Relaxed structures: NiO

The amount of Fe in strained NiO was varied, by putting it in place of one Ni atom in cells of 32, 16 and 8 atoms. In each cell the atoms and the lattice normal to the strained plane relaxed.

NiO (I4/mmm), under +2.4% of biaxial strain in the (001) plane, spin-polarized, not the ground state, relaxed in PBE (VASP) (doubtful):
{"group": "I4/mmm", "cell": {"a": 3.045, "c": 4.11}, "sites": [["Ni", "2a", 0, 0, 0], ["O", "2b", 0, 0, 0.5]]}

Fe substituting for Ni in NiO (I4/mmm), under +2.4% of biaxial strain in the (001) plane, 6.25% Fe, spin-polarized, not the ground state, relaxed in PBE (VASP):
{"group": "I4/mmm", "cell": {"a": 8.612, "c": 8.265}, "sites": [["Fe", "2a", 0, 0, 0], ["Ni", "2b", 0, 0, 0.5], ["Ni", "4c", 0, 0.5, 0], ["Ni", "8h", 0.2489, 0.2489, 0.5], ["Ni", "16n", 0, 0.2513, 0.2505], ["O", "4d", 0, 0.5, 0.25], ["O", "4e", 0, 0, 0.2485], ["O", "8f", 0.25, 0.25, 0.25], ["O", "8i", 0, 0.2504, 0], ["O", "8j", 0, 0.2496, 0.5]]}

Fe substituting for Ni in NiO (I4/mmm), under +2.4% of biaxial strain in the (001) plane, 12.5% Fe, spin-polarized, not the ground state, relaxed in PBE (VASP):
{"group": "I4/mmm", "cell": {"a": 6.09, "c": 8.312}, "sites": [["Fe", "2a", 0, 0, 0], ["Ni", "2b", 0, 0, 0.5], ["Ni", "4c", 0, 0.5, 0], ["Ni", "8f", 0.25, 0.25, 0.25], ["O", "4d", 0, 0.5, 0.25], ["O", "4e", 0, 0, 0.2485], ["O", "8h", 0.2497, 0.2497, 0.5]]}

Fe substituting for Ni in NiO (I4/mmm), under +2.4% of biaxial strain in the (001) plane, 25% Fe, spin-polarized, not the ground state, relaxed in PBE (VASP) (doubtful):
8
Lattice="-3.0449 -3.0449 0 3.0449 -3.0449 0 3.0449 0 4.1773" pbc="T T T"
Ni 0 -3.045 0
O -1.522 -1.522 0
O 1.522 -1.522 0
Fe 0 0 0
Ni 1.522 -4.567 2.089
O 0 -3.045 2.098
O 3.045 -3.045 2.079
Ni 1.522 -1.522 2.089
